Crystal record: ScMo5 (C2/m)

The starting structure is a calculated one from the Alexandria database (agm003203962).

Method
We optimised the atoms and lattice with plane-wave r2SCAN in our DFT code, keeping the symmetry. For comparison we relaxed it with the hybrid HSE06 (our DFT code), PBEsol (our DFT code) and the machine-learned potential MACE-MPA-0.

Computing times, on virtual CPUs of a shared AMD EPYC server
Method | k-points | One run
r2SCAN (our DFT code) | 12×12×6 | 85 s on 1 CPU
PBEsol (our DFT code) | 12×12×6 | 58 s on 1 CPU
r2SCAN+D3(BJ) (our DFT code) | 12×12×6 | 54 s on 1 CPU
OFR2 (VASP) | 12×12×6 | not given
HSE06 (our DFT code) | 10×10×5 | 48 s on 6 CPUs
MACE-MPA-0 | n/a | under 1 s on 1 CPU
PBEsol+DMFT (w2dynamics) | 12×12×6 | not given
One run is the wall time to compute the 6-atom cell from scratch, at fixed geometry with those k-points, plus any analysis of its bands, orbitals and charges, which differs between methods. DMFT's k-points and times are for primitive cells, which can have fewer atoms, and one run covers its bands and all the iterations of its loop.

HSE06 tends to make a metal's bands too wide and its moments too large, so a GGA is often nearer to measurement. The density of states is a broadened average over interpolated bands, and can be 20% or more from the value at the Fermi level itself.

Structure
The crystal is monoclinic (C2/m). Its primitive cell in extended XYZ format, in Å:
6
Lattice="5.0782 -1.589 0.0037 5.0782 1.589 0.0037 -2.0225 0 6.0359" pbc="T T T"
Sc 0 0 0
Mo -1.011 0 3.018
Mo 2.974 0 1.029
Mo 5.16 0 5.014
Mo 1.991 0 3.961
Mo 6.143 0 2.082

Properties
Property | r2SCAN | HSE06 | PBEsol | MACE-MPA-0
Formation energy (eV/atom) | 0.034 | 0.069 | 0.018 | 0.014
Volume per atom (Å³) | 16.24 | 16.06 | 15.85 | 16.38
Bulk modulus (GPa) | n/a | n/a | 217 | 254
Density of states at E_F (states/eV per atom) | 0.65 | 0.55 | 0.68 | n/a
Shear modulus (GPa) | n/a | n/a | 96 | 91
Debye temperature from elasticity (K) | n/a | n/a | 429 | 421
Highest phonon at Γ (cm⁻¹) | 293 | 300 | 294 | 268

It has no band gap in r2SCAN, and the states at the Fermi level are mainly Mo d. It has none in HSE06 either. Dynamical mean-field theory (PBEsol+DMFT in w2dynamics; U = 3.2 eV and J = 0.53 eV on Mo d) describes the paramagnet at 600 K. Such results depend on U and J. The paramagnet is a Fermi liquid. It has a mass enhancement of 1.1 and no large unscreened d moment.

Stability
At 0 K, r2SCAN finds no imaginary vibration at the zone centre. In r2SCAN it is unstable against its elements.